Crystal record: Mg2Ir5CoB2 (P4/mbm)

The starting structure is Materials Project mp-1106047.

Method
VASP relaxed the atoms and the lattice in PBE, with PBE PAW potentials (B, Mg, Co, Ir), a 520 eV cutoff, Gaussian smearing of 0.1 eV and 3×3×9 k-points along the computed cell's own vectors. The spins are collinear and spin–orbit coupling is left out, so no moment has an orbital part. An atom's moment is the part within a sphere round it, so the atoms' moments needn't add up to the cell's. In a test, such moments on V to Ni lay typically 0.2 to 0.4 μB from measured ordered moments. In a test, a search of spin orders like the one below ended with antiparallel spins for three in four known antiferromagnets, and with parallel ones for seven in eight ferromagnets.

Computing times, on virtual CPUs of a shared server
Method | k-points | Work | Runs | Total CPU time
PBE (VASP) | 3×3×9 | 1 cell of 20 atoms, relaxed | 3 | 44 min
A total includes any relaxation, mostly from another method's geometry, and further runs for band edges, spin states, other properties or references, whose cells and meshes can differ.

The PBE formation energy is against the pure elements, each relaxed by the same method, and has no fitted corrections. In a test on known compounds, such values lay typically 0.05 eV per atom from measured enthalpies, and over 0.18 in one case of ten. It doesn't show whether the crystal is stable against other compounds.

Structure
The crystal is tetragonal, P4/mbm (No. 127), with a = 9.429 Å, c = 2.918 Å. These and the sites are of the conventional cell, and the computed one has 20 atoms.

Element | Site | Position | Spin moment in PBE (μB)
B | 4g | 0.1265, 0.3735, 0 | 0.00
Mg | 4g | 0.3233, 0.1767, 0 | 0.00
Co | 2a | 0, 0, 0 | 1.92
Ir | 2c | 0, 1/2, 1/2 | 0.06
Ir | 8j | 0.0709, 0.2142, 1/2 | 0.17

Results
Property | Method and value
Net spin moment of the 20-atom cell | PBE gives 5.43 μB
Formation energy | PBE gives −0.367 eV/atom
Volume | PBE gives 12.97 Å³ per atom

In PBE the state given has parallel spins, and no gap or one of under 0.1 eV. Its spins started with sizes of 2.5 μB on Co. The crystal was first relaxed from a start with parallel spins, and one other pattern of signs was then tried at that geometry. The first state is the one given. The other had antiparallel spins that cancel, and lay 14 meV per atom of Co above it. An order that wasn't tried may lie lower. The relaxation kept the symmetry of the atoms and their starting spins. Any distortions of under 0.02 Å were then averaged out.